Crystal record: Cd2Mg2S3Te (Pm)

Cd2Mg2S3Te was built from Cd2Zn2S3Te (Pm; itself made from ZnS by substitution) by replacing Zn by Mg.

Method
Structure relaxed by PBEsol in our DFT code. Also run on that structure: the hybrid HSE06 (VASP). Relaxed separately: the machine-learned potential PET-MAD-S 1.6.

Computing times, on virtual CPUs of a shared Intel Xeon (Granite Rapids) server
Method | k-points | One run
PBEsol (our DFT code) | 4×6×4 | 91 s on 1 CPU
r2SCAN (our DFT code) | 4×6×4 | 71 s on 1 CPU
HSE06 (VASP) | 2×4×2 | not given
PET-MAD-S 1.6 | n/a | under 1 s on 1 CPU
One run is the wall time to compute the 8-atom cell from scratch, at fixed geometry with those k-points, plus any analysis of its bands, orbitals and charges, which differs between methods.

Spin-orbit coupling is left out of the properties listed below, though the crystal holds Te. The formation energy's elemental references include the S8 molecule.

Structure
Monoclinic, Pm (No. 6), with a = 6.808 Å, b = 4.205 Å, c = 7.234 Å, β = 90.1°
S 1a (0.125, 0, 0.833), 1a (0.618, 0, 0.166), 1b (0.115, 1/2, 0.328)
Mg 1b (0.046, 1/2, 0.665), 1a (0.481, 0, 0.858)
Cd 1a (0.990, 0, 0.164), 1b (0.488, 1/2, 0.317)
Te 1b (0.637, 1/2, 0.671)

Stability
At 0 K, PBEsol finds no imaginary vibration at the zone centre.

Properties
Property | Method and value
Band gap (eV) | PBEsol gives 1.11, HSE06 gives 2.15
Formation energy (eV/atom) | PBEsol gives −0.882, PET-MAD-S 1.6 gives −1.104
Volume per atom (Å³) | PBEsol gives 25.89, PET-MAD-S 1.6 gives 26.34
Bulk modulus (GPa) | PBEsol gives 52, PET-MAD-S 1.6 gives 52
Harmonic-mean electron mass (m_e) | PBEsol gives 0.179
Harmonic-mean hole mass (m_e) | PBEsol gives 0.45

In PBEsol the gap is direct; the valence edge is mainly Te p; the conduction edge is mainly Cd s, S s and Mg s. Local-orbital PBE in the program CP2K has no result, as it failed a test of convergence.